Crystal record: Ni4AlGe (Pmc21)

The starting structure is Materials Project mp-1228880.

Method
VASP relaxed the atoms and the lattice in PBE, with PBE PAW potentials (Al, Ni_pv, Ge_d), a 520 eV cutoff, Gaussian smearing of 0.1 eV and 7×4×5 k-points along the computed cell's own vectors. The spins are collinear and spin–orbit coupling is left out, so no moment has an orbital part. An atom's moment is the part within a sphere round it, so the atoms' moments needn't add up to the cell's.

Computing times, on virtual CPUs of a shared Intel Xeon server
Method | k-points | Work | Runs | Total CPU time
PBE (VASP) | 7×4×5 | 1 cell of 12 atoms, relaxed | 5 | 3.3 h
A total includes any relaxation, mostly from another method's geometry, and further runs for band edges, spin states, other properties or references, whose cells and meshes can differ.

The PBE formation energy is against the pure elements, each relaxed by the same method, and has no fitted corrections. In a test on known compounds, such values lay typically 0.05 eV per atom from measured enthalpies, and over 0.18 in one case of ten. It doesn't show whether the crystal is stable against other compounds.

Structure
The crystal is orthorhombic, Pmc21 (No. 26), with a = 3.798 Å, b = 7.355 Å, c = 5.008 Å. These and the sites are of the conventional cell, and the computed one has 12 atoms.

Element | Site | Position | Spin moment in PBE (μB)
Al | 2b | 1/2, 0.1410, 0.3129 | 0.00
Ni | 2b | 1/2, 0.4686, 0.4443 | 0.00
Ni | 2a | 0, 0.0203, 0.5668 | 0.00
Ni | 2b | 1/2, 0.1864, 0.8353 | 0.00
Ni | 2a | 0, 0.3212, 0.1596 | 0.00
Ge | 2a | 0, 0.6509, 0.1811 | 0.00

Results
Property | Method and value
Net spin moment of the 12-atom cell | PBE gives 0.00 μB
Formation energy | PBE gives −0.415 eV/atom
Volume | PBE gives 11.66 Å³ per atom

In PBE the state given has no atom with a moment of 0.1 μB or more, and no gap or one of under 0.1 eV. Its spins started with sizes of 1.5 μB on Ni. The crystal was first relaxed from a start with parallel spins, and two other patterns of signs were then tried at that geometry. Both ended with much the same moments as the first. An order that wasn't tried may lie lower. The relaxation kept the symmetry of the atoms and their starting spins. Any distortions of under 0.02 Å were then averaged out.